Relaxed structures: YScN2

In YScN2, one N atom in 24 (site 8 of 8) was replaced by O, Si or As. All runs used one cell of 48 atoms, in which the atoms and the lattice relaxed.

YScN2 (started in R3m), relaxed in SG4 (VASP):
{"group": "Cm", "cell": {"a": 5.716, "b": 3.301, "c": 21.618, "beta": 95.04}, "sites": [["N", "2a", 0.0631, 0, 0.1894], ["N", "2a", 0.0631, 0.5, 0.6894], ["N", "2a", 0.1856, 0, 0.5568], ["N", "2a", 0.1906, 0.5, 0.0718], ["N", "2a", 0.3081, 0.5, 0.4244], ["N", "2a", 0.3132, 0, 0.9396], ["N", "2a", 0.4356, 0, 0.3068], ["N", "2a", 0.4406, 0.5, 0.8218], ["Sc", "2a", 0.1219, 0, 0.3655], ["Sc", "2a", 0.1268, 0.5, 0.8807], ["Sc", "2a", 0.2494, 0.5, 0.2481], ["Sc", "2a", 0.3769, 0, 0.1307], ["Y", "2a", 0.0018, 0, 0.0057], ["Y", "2a", 0.2519, 0, 0.7557], ["Y", "2a", 0.3744, 0.5, 0.6231], ["Y", "2a", 0.4969, 0, 0.4905]]}

YScN2 (started in R3m), relaxed in HSE06 (our DFT code):
{"group": "Cm", "cell": {"a": 5.745, "b": 3.317, "c": 21.752, "beta": 95.06}, "sites": [["N", "2a", 0.0631, 0, 0.1893], ["N", "2a", 0.0631, 0.5, 0.6894], ["N", "2a", 0.1856, 0, 0.5569], ["N", "2a", 0.1906, 0.5, 0.0716], ["N", "2a", 0.3082, 0.5, 0.4246], ["N", "2a", 0.3132, 0, 0.9395], ["N", "2a", 0.4356, 0, 0.3069], ["N", "2a", 0.4406, 0.5, 0.8217], ["Sc", "2a", 0.1219, 0, 0.3656], ["Sc", "2a", 0.1269, 0.5, 0.8806], ["Sc", "2a", 0.2494, 0.5, 0.2481], ["Sc", "2a", 0.3769, 0, 0.1306], ["Y", "2a", 0.0019, 0, 0.0056], ["Y", "2a", 0.2519, 0, 0.7557], ["Y", "2a", 0.3744, 0.5, 0.6231], ["Y", "2a", 0.4969, 0, 0.4906]]}

YScN2 (started in R3m), relaxed in HISS (our DFT code):
{"group": "Cm", "cell": {"a": 5.735, "b": 3.311, "c": 21.727, "beta": 95.06}, "sites": [["N", "2a", 0.0594, 0, 0.1784], ["N", "2a", 0.0644, 0.5, 0.6931], ["N", "2a", 0.1868, 0.5, 0.0604], ["N", "2a", 0.1919, 0, 0.5753], ["N", "2a", 0.3094, 0, 0.9284], ["N", "2a", 0.3144, 0.5, 0.4431], ["N", "2a", 0.4369, 0, 0.3106], ["N", "2a", 0.4369, 0.5, 0.8107], ["Sc", "2a", 0.1231, 0.5, 0.8694], ["Sc", "2a", 0.2506, 0, 0.7519], ["Sc", "2a", 0.3731, 0, 0.1194], ["Sc", "2a", 0.3781, 0.5, 0.6344], ["Y", "2a", 0.0031, 0.5, 0.5094], ["Y", "2a", 0.1256, 0, 0.3769], ["Y", "2a", 0.2481, 0.5, 0.2444], ["Y", "2a", 0.4981, 0.5, 0.9944]]}

O substituting for N (site 8 of 8) in YScN2 (R3m), 1 in 24, relaxed in r2SCAN (our DFT code):
48
Lattice="0.0013 5.7549 0.0011 4.9858 2.8786 0.0022 -1.6691 -0.9637 -21.7023" pbc="T T T"
Y -1.656 -0.956 -21.546
Y -0.02 1.921 -21.546
Y 1.655 4.777 -21.545
N -0.007 -0.004 -20.177
N 1.656 2.876 -20.176
N 3.32 5.751 -20.175
Sc 1.654 0.955 -18.847
Sc -0.007 3.832 -18.841
Sc 3.317 3.833 -18.839
N -0.005 1.916 -17.617
N 3.319 1.916 -17.616
N 1.658 4.792 -17.616
Sc -0.006 -0.004 -16.306
Sc 1.656 2.873 -16.305
Sc 3.317 5.752 -16.304
N 1.658 0.957 -15.058
N -0.003 3.834 -15.058
N 3.32 3.835 -15.057
Sc -0.005 1.915 -13.768
Sc 3.319 1.916 -13.767
Sc 1.658 4.793 -13.767
N -0.004 -0.002 -12.499
N 1.658 2.876 -12.497
N 3.321 5.753 -12.496
Y 1.658 0.958 -11.062
Y -0.002 3.835 -11.062
Y 3.321 3.836 -11.061
N -0.003 1.917 -9.611
N 3.32 1.917 -9.61
N 1.659 4.794 -9.61
Y -0.003 -0.002 -8.192
Y 1.662 2.876 -8.191
Y 3.323 5.756 -8.19
N 1.658 0.958 -6.718
N -0.001 3.834 -6.718
N 3.321 3.837 -6.717
Y 0 1.917 -5.332
Y 3.323 1.918 -5.301
Y 1.662 4.796 -5.331
N -0.001 0 -3.823
N 1.659 2.878 -3.822
N 3.323 5.753 -3.821
Sc 1.607 0.928 -2.615
Sc 0.054 3.806 -2.614
Sc 3.324 3.899 -2.613
N 0 1.919 -1.312
O 3.324 1.919 -1.277
N 1.663 4.795 -1.311

O substituting for N (site 8 of 8) in YScN2 (R3m), 1 in 24, relaxed in PBEsol (our DFT code) (doubtful: it relaxed to a cell whose proportions differ from the given one's by over 8%):
48
Lattice="0.0015 5.7115 0.0011 4.9485 2.857 0.0023 -1.6569 -0.9566 -21.5387" pbc="T T T"
Y -0.019 1.905 -21.383
Y 3.303 1.907 -21.381
Y 1.642 4.743 -21.382
N -0.008 -0.004 -20.019
N 1.644 2.855 -20.019
N 3.296 5.707 -20.018
Sc 1.641 0.948 -18.704
Sc -0.007 3.803 -18.698
Sc 3.292 3.804 -18.697
N -0.005 1.902 -17.483
N 3.294 1.902 -17.481
N 1.646 4.756 -17.481
Sc -0.006 -0.004 -16.184
Sc 1.643 2.851 -16.183
Sc 3.293 5.709 -16.182
N 1.645 0.95 -14.946
N -0.003 3.805 -14.946
N 3.295 3.807 -14.945
Sc -0.004 1.901 -13.667
Sc 3.294 1.902 -13.666
Sc 1.645 4.757 -13.666
N -0.003 -0.002 -12.409
N 1.646 2.855 -12.408
N 3.297 5.71 -12.407
Y 1.646 0.95 -10.981
Y -0.002 3.806 -10.981
Y 3.297 3.807 -10.98
N -0.004 1.902 -9.541
N 3.296 1.903 -9.54
N 1.647 4.757 -9.54
Y -0.003 -0.002 -8.13
Y 1.649 2.854 -8.129
Y 3.298 5.713 -8.128
N 1.646 0.95 -6.668
N -0.001 3.804 -6.668
N 3.296 3.808 -6.667
Y 0 1.903 -5.287
Y 3.298 1.904 -5.261
Y 1.649 4.76 -5.286
N -0.001 -0.001 -3.793
N 1.647 2.856 -3.792
N 3.298 5.71 -3.791
Sc 1.6 0.924 -2.592
Sc 0.048 3.78 -2.591
Sc 3.299 3.863 -2.59
N 0 1.904 -1.301
O 3.299 1.905 -1.271
N 1.65 4.759 -1.3

Si substituting for N (site 8 of 8) in YScN2 (R3m), 1 in 24, spin-polarized, relaxed in r2SCAN (our DFT code):
48
Lattice="-0.0007 5.81 -0.0007 5.0306 2.9044 -0.0014 -1.6721 -0.9654 -21.9229" pbc="T T T"
Y -1.576 -0.91 -21.653
Y -0.091 1.995 -21.653
Y 1.681 4.733 -21.654
N 0.007 0.004 -20.245
N 1.679 2.9 -20.248
N 3.35 5.814 -20.249
Sc 1.681 0.971 -18.982
Sc 0.004 3.876 -18.937
Sc 3.358 3.875 -18.938
N 0 1.939 -17.707
N 3.357 1.938 -17.708
N 1.679 4.84 -17.708
Sc 0.008 0.005 -16.417
Sc 1.681 2.902 -16.418
Sc 3.353 5.814 -16.419
N 1.678 0.969 -15.169
N 0.002 3.875 -15.165
N 3.355 3.874 -15.166
Sc 0.001 1.94 -13.882
Sc 3.359 1.939 -13.882
Sc 1.68 4.841 -13.883
N 0.002 0.001 -12.62
N 1.679 2.906 -12.621
N 3.355 5.811 -12.622
Y 1.679 0.969 -11.18
Y 0.003 3.875 -11.179
Y 3.356 3.875 -11.179
N 0.001 1.938 -9.757
N 3.355 1.937 -9.756
N 1.678 4.842 -9.758
Y -0.001 0 -8.311
Y 1.683 2.904 -8.311
Y 3.356 5.815 -8.312
N 1.681 0.971 -6.889
N -0.001 3.876 -6.888
N 3.355 3.871 -6.889
Y 0.002 1.938 -5.472
Y 1.679 4.843 -5.473
Y 3.356 1.938 -5.383
N 0.027 0.016 -4.038
N 1.654 2.92 -4.037
N 3.355 5.782 -4.038
Sc 1.467 0.847 -2.723
Sc 0.212 3.753 -2.722
Sc 3.355 4.117 -2.723
Si 3.355 1.937 -1.418
N 1.675 4.845 -1.351
N 0.002 1.934 -1.35

Si substituting for N (site 8 of 8) in YScN2 (R3m), 1 in 24, spin-polarized, relaxed in PBEsol (our DFT code) (doubtful: it relaxed to a cell whose proportions differ from the given one's by over 8%):
48
Lattice="-0.0002 5.7627 -0.0003 4.9903 2.8811 -0.0006 -1.6616 -0.9593 -21.7438" pbc="T T T"
Y -1.56 -0.901 -21.476
Y -0.095 1.981 -21.473
Y 1.667 4.69 -21.474
N 0.008 0.005 -20.079
N 1.664 2.874 -20.083
N 3.32 5.767 -20.083
Sc 1.665 0.961 -18.825
Sc 0.002 3.844 -18.784
Sc 3.33 3.843 -18.785
N 0 1.923 -17.563
N 3.329 1.922 -17.564
N 1.665 4.801 -17.563
Sc 0.005 0.003 -16.286
Sc 1.665 2.878 -16.288
Sc 3.325 5.765 -16.288
N 1.664 0.961 -15.045
N 0.001 3.843 -15.042
N 3.328 3.842 -15.042
Sc -0.001 1.922 -13.775
Sc 3.329 1.922 -13.775
Sc 1.664 4.801 -13.775
N 0.001 0 -12.519
N 1.664 2.881 -12.52
N 3.327 5.763 -12.52
Y 1.664 0.96 -11.094
Y 0.001 3.842 -11.093
Y 3.328 3.843 -11.094
N 0 1.921 -9.674
N 3.327 1.921 -9.672
N 1.664 4.802 -9.674
Y -0.002 -0.001 -8.245
Y 1.667 2.88 -8.246
Y 3.328 5.766 -8.246
N 1.665 0.961 -6.824
N -0.002 3.843 -6.823
N 3.327 3.839 -6.824
Y 0.001 1.921 -5.423
Y 1.664 4.803 -5.424
Y 3.328 1.921 -5.346
N 0.016 0.009 -3.987
N 1.647 2.889 -3.988
N 3.325 5.744 -3.988
Sc 1.458 0.842 -2.704
Sc 0.208 3.724 -2.702
Sc 3.329 4.081 -2.702
Si 3.326 1.92 -1.408
N -0.001 1.921 -1.337
N 1.663 4.801 -1.337

As substituting for N (site 8 of 8) in YScN2 (R3m), 1 in 24, relaxed in r2SCAN (our DFT code):
48
Lattice="0.0001 5.8176 0.0001 5.0383 2.9089 0.0002 -1.6801 -0.97 -21.8931" pbc="T T T"
Y -1.589 -0.918 -21.633
Y -0.09 1.991 -21.632
Y 1.679 4.744 -21.632
N 0.01 0.006 -20.233
N 1.678 2.895 -20.233
N 3.346 5.824 -20.233
Sc 1.68 0.97 -18.963
Sc 0 3.879 -18.913
Sc 3.36 3.878 -18.912
N -0.006 1.942 -17.694
N 3.363 1.942 -17.694
N 1.679 4.841 -17.694
Sc 0.005 0.003 -16.394
Sc 1.68 2.904 -16.394
Sc 3.355 5.82 -16.394
N 1.678 0.969 -15.158
N -0.001 3.878 -15.152
N 3.358 3.878 -15.152
Sc -0.002 1.941 -13.858
Sc 3.362 1.941 -13.857
Sc 1.68 4.845 -13.858
N -0.001 0 -12.609
N 1.679 2.908 -12.609
N 3.358 5.817 -12.609
Y 1.679 0.969 -11.155
Y 0 3.878 -11.153
Y 3.359 3.879 -11.153
N -0.001 1.939 -9.749
N 3.358 1.939 -9.747
N 1.679 4.847 -9.749
Y -0.003 -0.002 -8.286
Y 1.683 2.907 -8.286
Y 3.359 5.821 -8.286
N 1.681 0.971 -6.883
N -0.003 3.88 -6.883
N 3.358 3.875 -6.883
Y 0 1.939 -5.447
Y 3.359 1.939 -5.359
Y 1.679 4.848 -5.447
N 0.031 0.018 -4.035
N 1.647 2.926 -4.035
N 3.358 5.781 -4.035
Sc 1.476 0.852 -2.697
Sc 0.204 3.762 -2.696
Sc 3.36 4.113 -2.696
As 3.359 1.939 -1.413
N -0.001 1.939 -1.343
N 1.679 4.848 -1.343

As substituting for N (site 8 of 8) in YScN2 (R3m), 1 in 24, relaxed in PBEsol (our DFT code) (doubtful: it relaxed to a cell whose proportions differ from the given one's by over 8%):
48
Lattice="-0.0002 5.7747 -0.0004 5.0007 2.8871 -0.0007 -1.6646 -0.961 -21.7092" pbc="T T T"
Y -1.574 -0.909 -21.445
Y -0.085 1.978 -21.445
Y 1.671 4.712 -21.445
N 0.015 0.009 -20.061
N 1.668 2.873 -20.063
N 3.322 5.783 -20.064
Sc 1.67 0.964 -18.799
Sc 0.003 3.852 -18.753
Sc 3.337 3.851 -18.753
N -0.004 1.928 -17.546
N 3.339 1.928 -17.547
N 1.668 4.807 -17.547
Sc 0.007 0.004 -16.256
Sc 1.67 2.884 -16.257
Sc 3.332 5.779 -16.257
N 1.667 0.963 -15.035
N 0.001 3.85 -15.028
N 3.334 3.85 -15.028
Sc 0 1.928 -13.745
Sc 3.339 1.928 -13.745
Sc 1.669 4.81 -13.745
N 0 0 -12.509
N 1.667 2.887 -12.509
N 3.334 5.775 -12.509
Y 1.668 0.963 -11.065
Y 0.002 3.851 -11.063
Y 3.336 3.851 -11.064
N -0.001 1.925 -9.668
N 3.333 1.925 -9.666
N 1.666 4.812 -9.669
Y -0.001 -0.001 -8.218
Y 1.671 2.887 -8.218
Y 3.335 5.779 -8.219
N 1.668 0.963 -6.824
N 3.333 3.847 -6.823
N -0.003 3.851 -6.823
Y 0.001 1.925 -5.398
Y 1.668 4.813 -5.398
Y 3.335 1.925 -5.319
N 0.025 0.014 -3.995
N 1.642 2.901 -3.996
N 3.333 5.746 -3.996
Sc 1.463 0.844 -2.674
Sc 0.207 3.733 -2.673
Sc 3.336 4.087 -2.673
As 3.334 1.925 -1.407
N 0 1.925 -1.333
N 1.667 4.812 -1.334

As substituting for N (site 8 of 8) in YScN2 (R3m), 1 in 24, relaxed in SG4 (VASP):
48
Lattice="-0.0004 5.7736 -0.0004 4.9995 2.8865 -0.0008 -1.6638 -0.9606 -21.7126" pbc="T T T"
Y -1.572 -0.907 -21.452
Y -0.086 1.979 -21.452
Y 1.67 4.709 -21.453
N 0.016 0.009 -20.068
N 1.668 2.872 -20.07
N 3.321 5.782 -20.071
Sc 1.67 0.964 -18.805
Sc 0.003 3.852 -18.76
Sc 3.337 3.851 -18.76
N 1.668 4.807 -17.55
N -0.003 1.928 -17.55
N 3.338 1.927 -17.549
Sc 0.007 0.004 -16.259
Sc 1.669 2.884 -16.26
Sc 3.332 5.777 -16.26
N 1.667 0.963 -15.033
N 0.001 3.85 -15.027
N 3.334 3.849 -15.027
Sc 0 1.927 -13.744
Sc 3.338 1.927 -13.743
Sc 1.669 4.81 -13.744
N 0 0 -12.502
N 1.667 2.887 -12.503
N 3.333 5.774 -12.503
Y 1.668 0.963 -11.064
Y 0.002 3.85 -11.062
Y 3.335 3.851 -11.062
N 0 1.924 -9.665
N 3.333 1.924 -9.663
N 1.666 4.811 -9.666
Y -0.001 0 -8.22
Y 1.671 2.886 -8.22
Y 3.334 5.777 -8.221
N 1.668 0.963 -6.824
N 3.333 3.846 -6.824
N -0.003 3.85 -6.823
Y 0.001 1.925 -5.403
Y 1.668 4.812 -5.403
Y 3.334 1.925 -5.325
N 0.023 0.013 -4
N 1.644 2.899 -4
N 3.332 5.748 -4.001
Sc 1.464 0.845 -2.68
Sc 0.204 3.733 -2.679
Sc 3.335 4.084 -2.679
As 3.332 1.924 -1.407
N 0 1.925 -1.331
N 1.666 4.811 -1.331

As substituting for N (site 8 of 8) in YScN2 (R3m), 1 in 24, relaxed in HSE06 (our DFT code):
48
Lattice="0.0002 5.805 0.0001 5.0276 2.9027 0.0003 -1.6767 -0.9681 -21.8354" pbc="T T T"
Y -1.586 -0.916 -21.579
Y -0.09 1.987 -21.578
Y 1.676 4.734 -21.578
N 0.01 0.006 -20.183
N 1.675 2.89 -20.184
N 3.34 5.811 -20.183
Sc 1.676 0.967 -18.919
Sc 0 3.87 -18.865
Sc 3.352 3.87 -18.865
N -0.006 1.938 -17.647
N 3.356 1.938 -17.647
N 1.675 4.831 -17.647
Sc 0.004 0.002 -16.35
Sc 1.676 2.898 -16.349
Sc 3.348 5.808 -16.349
N 1.675 0.967 -15.117
N -0.001 3.87 -15.109
N 3.351 3.87 -15.109
Sc -0.002 1.936 -13.816
Sc 3.354 1.936 -13.816
Sc 1.676 4.835 -13.816
N -0.001 -0.001 -12.572
N 1.675 2.903 -12.571
N 3.352 5.805 -12.571
Y 1.675 0.967 -11.121
Y 0.001 3.869 -11.119
Y 3.352 3.871 -11.119
N -0.001 1.935 -9.721
N 3.351 1.935 -9.719
N 1.675 4.837 -9.721
Y -0.004 -0.002 -8.263
Y 1.679 2.9 -8.263
Y 3.351 5.809 -8.262
N 1.677 0.968 -6.866
N -0.003 3.871 -6.865
N 3.351 3.867 -6.865
Y 0 1.935 -5.434
Y 1.676 4.837 -5.434
Y 3.351 1.935 -5.345
N 0.03 0.017 -4.027
N 1.644 2.919 -4.028
N 3.351 5.769 -4.027
Sc 1.469 0.848 -2.693
Sc 0.208 3.751 -2.692
Sc 3.352 4.11 -2.692
As 3.351 1.935 -1.411
N 0 1.935 -1.343
N 1.676 4.837 -1.343

As substituting for N (site 8 of 8) in YScN2 (R3m), 1 in 24, relaxed in HISS (our DFT code):
48
Lattice="-0.0001 5.7948 0.0004 5.0183 2.8973 0.0007 -1.6751 -0.9671 -21.837" pbc="T T T"
Y -1.582 -0.913 -21.585
Y -0.093 1.984 -21.584
Y 1.672 4.722 -21.584
N 0.006 0.003 -20.184
N 1.67 2.886 -20.184
N 3.334 5.798 -20.184
Sc 1.672 0.965 -18.925
Sc -0.001 3.863 -18.87
Sc 3.344 3.863 -18.869
N -0.008 1.934 -17.645
N 3.349 1.933 -17.645
N 1.671 4.821 -17.645
Sc 0.004 0.002 -16.354
Sc 1.672 2.891 -16.354
Sc 3.34 5.797 -16.354
N 1.671 0.965 -15.113
N -0.002 3.862 -15.109
N 3.343 3.862 -15.108
Sc -0.004 1.933 -13.82
Sc 3.347 1.933 -13.819
Sc 1.672 4.825 -13.82
N -0.001 -0.001 -12.567
N 1.671 2.896 -12.567
N 3.343 5.794 -12.567
Y 1.671 0.965 -11.124
Y 0 3.862 -11.123
Y 3.344 3.863 -11.123
N -0.002 1.931 -9.718
N 3.344 1.931 -9.716
N 1.671 4.828 -9.717
Y -0.004 -0.003 -8.267
Y 1.676 2.895 -8.267
Y 3.345 5.799 -8.266
N 1.674 0.966 -6.862
N -0.004 3.864 -6.862
N 3.344 3.859 -6.861
Y -0.001 1.931 -5.438
Y 1.672 4.829 -5.438
Y 3.345 1.931 -5.349
N 0.028 0.016 -4.024
N 1.642 2.913 -4.025
N 3.343 5.76 -4.025
Sc 1.471 0.849 -2.696
Sc 0.203 3.747 -2.695
Sc 3.346 4.097 -2.694
As 3.346 1.932 -1.399
N 0 1.931 -1.338
N 1.672 4.829 -1.338
